Computed properties of La2PdNiSn2 (P-6m2)

This crystal was modelled from La2PdNiSb2 (P-6m2) by replacing Sb by Sn.

How was it computed?
Our DFT code relaxed the cell in PBEsol, with our DFT code's soft PAW datasets, plane waves to 420 eV, Gaussian smearing of 0.1 eV. A copy was also relaxed with the hybrid HSE06 (our DFT code) and the machine-learned potential PET-OMat-S.

Computing times, on virtual CPUs of a shared AMD EPYC server
Method | k-points | One run
PBEsol (our DFT code) | 9×9×5 | 34 s on 1 CPU
r2SCAN (VASP) | 9×9×5 | not given
HSE06 (our DFT code) | 7×7×4 | 68 s on 4 CPUs
PET-OMat-S | n/a | under 1 s on 1 CPU
PBEsol+DMFT (w2dynamics) | 10×10×6 | not given
One run is the wall time to compute the 6-atom cell from scratch, at fixed geometry with those k-points, plus any analysis of its bands, orbitals and charges, which differs between methods. DMFT's k-points and times are for primitive cells, which can have fewer atoms, and one run covers its bands and all the iterations of its loop.

A machine-learned potential finds that this structure, once disturbed, distorts and gains at least 57 meV per atom. The properties listed below are for a state with no moment on Ni. HSE06 tends to make a metal's bands too wide and its moments too large, so a GGA is often nearer to measurement. The density of states is a broadened average over interpolated bands, and can be 20% or more from the value at the Fermi level itself. A review of the runs doubts the density of states from r2SCAN (VASP), as this method may have relaxed the cell to another structure than the given one.

Where are the atoms?
The crystal is hexagonal (P-6m2). Its primitive cell in POSCAR format:
La2PdNiSn2
1.0
4.644 0 0
-2.322 4.0218 0
0 0 7.511
Ni Pd Sn La
1 1 2 2
Direct
0.3333 0.6667 0
0.6667 0.3333 0.5
0.3333 0.6667 0.5
0.6667 0.3333 0
0 0 0.2462
0 0 0.7538

What does the calculation predict?
Formation energy (eV/atom): PBEsol gives −0.722, HSE06 gives −0.815, PET-OMat-S gives −0.723
Volume per atom (Å³): PBEsol gives 23.38, HSE06 gives 24.36, PET-OMat-S gives 24.98
Bulk modulus (GPa): PBEsol gives 75, HSE06 gives 72, PET-OMat-S gives 62
Density of states at E_F (states/eV per atom): PBEsol gives 0.77, HSE06 gives 0.74

It has no band gap in PBEsol, and the states at the Fermi level are mainly Sn p and La d. It has none in HSE06 either. r2SCAN in the program VASP disagrees on the density of states at E_F, giving 1.22 states/eV per atom. PBEsol in the program GPAW has no result, as it didn't converge within the allowed steps. Dynamical mean-field theory (PBEsol+DMFT in w2dynamics; U = 8.5 eV and J = 0.93 eV on Ni d; U = 5.1 eV and J = 0.7 eV on Pd d; no 4f states) describes the paramagnet at 600 K. Such results depend on U and J. The paramagnet is a Fermi liquid. It has a mass enhancement of 1.2 and no large unscreened d moment.

What is known of its stability?
At 0 K, PBEsol finds no imaginary vibration at the zone centre, though PET-OMat-S finds it unstable, with imaginary vibration at the zone centre (down to 44i cm⁻¹).